Relaxed structures: BaSr3F8

In BaSr3F8, every Ba atom was replaced by Cd or Pb. Each began in the structure of BaSr3F8, and the atoms and the lattice relaxed within its symmetry.

BaSr3F8 (C2/m), relaxed in PBE+D3 (CP2K):
{"group": "C2/m", "cell": {"a": 13.98, "b": 4.224, "c": 7.315, "beta": 99.79}, "sites": [["Ba", "2a", 0, 0, 0], ["F", "4i", 0.0655, 0, 0.6758], ["F", "4i", 0.0668, 0.5, 0.2015], ["F", "4i", 0.188, 0.5, 0.5633], ["F", "4i", 0.1944, 0, 0.0657], ["Sr", "2d", 0, 0.5, 0.5], ["Sr", "4i", 0.2486, 0, 0.7456]]}

CdSr3F8 (C2/m), relaxed in PBE+D3 (CP2K):
{"group": "C2/m", "cell": {"a": 13.525, "b": 4.078, "c": 7.063, "beta": 99.88}, "sites": [["Cd", "2a", 0, 0, 0], ["F", "4i", 0.059, 0, 0.6985], ["F", "4i", 0.0595, 0.5, 0.1762], ["F", "4i", 0.1811, 0, 0.0607], ["F", "4i", 0.1872, 0.5, 0.5625], ["Sr", "2d", 0, 0.5, 0.5], ["Sr", "4i", 0.2485, 0.5, 0.2459]]}

PbSr3F8 (C2/m), relaxed in PBE+D3 (CP2K):
{"group": "C2/m", "cell": {"a": 13.838, "b": 4.171, "c": 7.23, "beta": 100.0}, "sites": [["F", "4i", 0.0635, 0, 0.6833], ["F", "4i", 0.064, 0.5, 0.1928], ["F", "4i", 0.1873, 0.5, 0.5616], ["F", "4i", 0.1901, 0, 0.0641], ["Pb", "2a", 0, 0, 0], ["Sr", "2d", 0, 0.5, 0.5], ["Sr", "4i", 0.2493, 0, 0.7484]]}
